Relaxed structures: BeZnTe2

In BeZnTe2, a fraction x of the Te atoms was replaced by S. Every composition used one cell of 8 atoms with 4 of these sites, and the atoms and the lattice relaxed.

BeZnTe2 (Cm), relaxed in PBEsol (VASP):
{"group": "Cm", "cell": {"a": 7.152, "b": 4.134, "c": 7.172, "beta": 109.38}, "sites": [["Be", "2a", 0.4986, 0, 0.4957], ["Te", "2a", 0.118, 0.5, 0.8542], ["Te", "2a", 0.1288, 0, 0.3864], ["Zn", "2a", 0, 0, 0]]}

BeZnTe2 (Cm), relaxed in r2SCAN (GPAW):
{"group": "Cm", "cell": {"a": 7.195, "b": 4.157, "c": 7.209, "beta": 109.41}, "sites": [["Be", "2a", 0.4988, 0, 0.4964], ["Te", "2a", 0.1185, 0.5, 0.8557], ["Te", "2a", 0.1283, 0, 0.385], ["Zn", "2a", 0.4997, 0.5, 0.9991]]}

Be2Zn2Te3S (Cm), relaxed in PBEsol (VASP):
{"group": "Cm", "cell": {"a": 13.36, "b": 4.01, "c": 6.928, "beta": 100.07}, "sites": [["Be", "2a", 0.2574, 0.5, 0.2219], ["Be", "2a", 0.2595, 0, 0.78], ["S", "2a", 0.3045, 0.5, 0.9365], ["Te", "2a", 0.0716, 0.5, 0.1804], ["Te", "2a", 0.0767, 0, 0.7044], ["Te", "2a", 0.3081, 0, 0.4339], ["Zn", "2a", 0.005, 0.5, 0.5004], ["Zn", "2a", 0.4811, 0.5, 0.9973]]}

BeZnTeS (Cm), relaxed in PBEsol (VASP):
{"group": "Cm", "cell": {"a": 12.832, "b": 3.881, "c": 6.714, "beta": 100.2}, "sites": [["Be", "2a", 0.2352, 0, 0.7152], ["Be", "2a", 0.261, 0.5, 0.2794], ["S", "2a", 0.1922, 0.5, 0.5525], ["S", "2a", 0.4286, 0.5, 0.3242], ["Te", "2a", 0.196, 0, 0.0702], ["Te", "2a", 0.4239, 0, 0.7982], ["Zn", "2a", 0.0073, 0.5, 0.4775], ["Zn", "2a", 0.492, 0.5, 0.0283]]}

BeZnTeS (Cm), relaxed in r2SCAN (GPAW):
{"group": "Cm", "cell": {"a": 12.901, "b": 3.905, "c": 6.753, "beta": 100.2}, "sites": [["Be", "2a", 0.2361, 0, 0.7167], ["Be", "2a", 0.261, 0.5, 0.2789], ["S", "2a", 0.1915, 0.5, 0.5524], ["S", "2a", 0.4294, 0.5, 0.323], ["Te", "2a", 0.1952, 0, 0.0705], ["Te", "2a", 0.4246, 0, 0.7989], ["Zn", "2a", 0.0066, 0.5, 0.4782], ["Zn", "2a", 0.4919, 0.5, 0.0267]]}

Be2Zn2TeS3 (Cm), relaxed in PBEsol (VASP):
{"group": "Cm", "cell": {"a": 12.526, "b": 3.747, "c": 6.466, "beta": 100.17}, "sites": [["Be", "2a", 0.2314, 0, 0.7431], ["Be", "2a", 0.2524, 0.5, 0.2495], ["S", "2a", 0.1899, 0.5, 0.5548], ["S", "2a", 0.1989, 0, 0.0725], ["S", "2a", 0.4232, 0.5, 0.3097], ["Te", "2a", 0.4247, 0, 0.8079], ["Zn", "2a", 0.0024, 0.5, 0.4752], ["Zn", "2a", 0.0133, 0, 0.0328]]}

BeZnS2 (Cm), relaxed in PBEsol (VASP):
{"group": "Cm", "cell": {"a": 6.247, "b": 3.608, "c": 6.277, "beta": 109.36}, "sites": [["Be", "2a", 0.001, 0.5, 0.5029], ["S", "2a", 0.37, 0.5, 0.61], ["S", "2a", 0.3839, 0, 0.1518], ["Zn", "2a", 0.4997, 0.5, 0.9991]]}

BeZnS2 (Cm), relaxed in r2SCAN (GPAW):
{"group": "Cm", "cell": {"a": 6.283, "b": 3.629, "c": 6.307, "beta": 109.39}, "sites": [["Be", "2a", 0.0007, 0.5, 0.5021], ["S", "2a", 0.3705, 0.5, 0.6115], ["S", "2a", 0.3834, 0, 0.1502], ["Zn", "2a", 0.5, 0.5, 0]]}
